Relaxed structures: Hf2TiMoSi4

In Hf2TiMoSi4, one Si atom in 16 (site 4 of 4) was replaced by Al or Sn. All runs used one cell of 32 atoms, in which the atoms and the lattice relaxed.

Hf2TiMoSi4 (Pm), relaxed in PBE (VASP):
{"group": "Pm", "cell": {"a": 5.1, "b": 3.734, "c": 6.672, "beta": 90.59}, "sites": [["Hf", "1a", 0.6304, 0, 0.6746], ["Hf", "1a", 0.8695, 0, 0.1761], ["Mo", "1b", 0.119, 0.5, 0.8246], ["Si", "1a", 0.146, 0, 0.5447], ["Si", "1a", 0.3548, 0, 0.0422], ["Si", "1b", 0.6332, 0.5, 0.9555], ["Si", "1b", 0.867, 0.5, 0.4584], ["Ti", "1b", 0.3802, 0.5, 0.3237]]}

Al substituting for Si (site 4 of 4) in Hf2TiMoSi4 (Pm), 1 in 16, relaxed in PBE (VASP):
32
Lattice="-5.0789 0 6.6378 5.144 0 6.6876 -5.1114 7.5123 -0.0249" pbc="T T T"
Mo -4.503 5.709 1.145
Hf -1.879 3.746 2.161
Si 0.753 0.021 3.048
Si -4.36 3.776 2.994
Si -5.769 5.644 3.572
Si -0.689 1.878 3.653
Ti -3.19 1.878 4.452
Ti 1.965 1.878 4.512
Ti -3.146 5.633 4.475
Hf -5.75 3.752 5.45
Hf -0.627 3.809 5.482
Hf -5.738 7.459 5.458
Si -3.254 0.014 6.362
Si -3.254 3.742 6.362
Si 1.843 3.764 6.401
Si -3.268 7.505 6.376
Si -6.959 5.623 6.921
Si -1.847 5.646 6.946
Al -1.796 1.878 6.963
Si 3.269 1.878 6.957
Mo -4.508 1.878 7.826
Mo -4.47 5.56 7.808
Mo 0.736 1.878 7.886
Hf 3.265 0.01 8.849
Hf -1.857 3.806 8.846
Hf -6.969 7.463 8.821
Si -4.326 3.735 9.686
Si -4.327 7.492 9.657
Si -0.632 1.878 10.228
Si -5.736 5.625 10.235
Ti -3.114 5.636 11.138
Hf -0.606 0.005 12.137

Sn substituting for Si (site 4 of 4) in Hf2TiMoSi4 (Pm), 1 in 16, relaxed in PBE (VASP):
32
Lattice="-5.0941 0 6.6778 5.1441 0 6.7162 -5.1191 7.5887 -0.0192" pbc="T T T"
Mo -4.507 5.595 1.163
Hf -1.881 3.79 2.179
Si -4.384 7.579 2.999
Si -4.359 3.789 3.062
Si -5.754 5.685 3.575
Si -0.66 1.897 3.665
Ti -3.191 1.897 4.455
Ti 1.94 1.897 4.514
Ti -3.138 5.707 4.48
Hf -5.75 7.468 5.439
Hf -5.792 3.806 5.471
Hf -0.631 3.915 5.458
Si 1.844 0.025 6.407
Si 1.844 3.77 6.407
Si -3.35 3.888 6.411
Si -8.469 7.495 6.392
Sn -1.774 1.897 6.996
Si 3.306 1.897 7.004
Si -6.975 5.668 6.972
Si -1.856 5.715 6.991
Mo -4.482 5.788 7.86
Mo -4.551 1.897 7.962
Mo 0.806 1.897 7.983
Hf 3.263 0.004 8.895
Hf -1.882 3.884 8.93
Hf -7.001 7.499 8.911
Si -4.359 3.804 9.696
Si 0.785 0.005 9.778
Si -0.658 1.897 10.304
Si -5.729 5.698 10.272
Ti -3.113 5.676 11.177
Hf -5.767 7.577 12.168
